Relaxed structures: GeBi2Sb2Te7

Biaxial strain was applied to GeBi2Sb2Te7 in the (0001) plane. Positive strain is tensile. Indices refer to the conventional cell of the ordered crystal (P-3m1). The atoms and the rest of the lattice relaxed, so that the only stress is the imposed one.

GeBi2Sb2Te7 (P-3m1), +0.5% biaxial strain in the (0001) plane, relaxed in rev-vdW-DF2 (Quantum ESPRESSO):
{"group": "P-3m1", "cell": {"a": 4.369, "c": 23.621}, "sites": [["Bi", "2d", "1/3", "2/3", 0.5873], ["Ge", "1a", 0, 0, 0], ["Sb", "2d", "1/3", "2/3", 0.8462], ["Te", "1b", 0, 0, 0.5], ["Te", "2c", 0, 0, 0.2254], ["Te", "2d", "1/3", "2/3", 0.0701], ["Te", "2d", "1/3", "2/3", 0.3379]]}

GeBi2Sb2Te7 (P-3m1), +1% biaxial strain in the (0001) plane, relaxed in rev-vdW-DF2 (Quantum ESPRESSO):
{"group": "P-3m1", "cell": {"a": 4.391, "c": 23.496}, "sites": [["Bi", "2d", "1/3", "2/3", 0.5873], ["Ge", "1a", 0, 0, 0], ["Sb", "2d", "1/3", "2/3", 0.846], ["Te", "1b", 0, 0, 0.5], ["Te", "2c", 0, 0, 0.2256], ["Te", "2d", "1/3", "2/3", 0.0702], ["Te", "2d", "1/3", "2/3", 0.3379]]}

GeBi2Sb2Te7 (P-3m1), +1.5% biaxial strain in the (0001) plane, relaxed in rev-vdW-DF2 (Quantum ESPRESSO):
{"group": "P-3m1", "cell": {"a": 4.413, "c": 23.376}, "sites": [["Bi", "2d", "1/3", "2/3", 0.5875], ["Ge", "1a", 0, 0, 0], ["Sb", "2d", "1/3", "2/3", 0.8458], ["Te", "1b", 0, 0, 0.5], ["Te", "2c", 0, 0, 0.2257], ["Te", "2d", "1/3", "2/3", 0.0703], ["Te", "2d", "1/3", "2/3", 0.3378]]}

GeBi2Sb2Te7 (P-3m1), +1.5% biaxial strain in the (0001) plane, other dimensions held, relaxed in rev-vdW-DF2 (Quantum ESPRESSO):
{"group": "P-3m1", "cell": {"a": 4.413, "c": 23.757}, "sites": [["Bi", "2d", "1/3", "2/3", 0.5868], ["Ge", "1a", 0, 0, 0], ["Sb", "2d", "1/3", "2/3", 0.8469], ["Te", "1b", 0, 0, 0.5], ["Te", "2c", 0, 0, 0.2237], ["Te", "2d", "1/3", "2/3", 0.0698], ["Te", "2d", "1/3", "2/3", 0.3395]]}
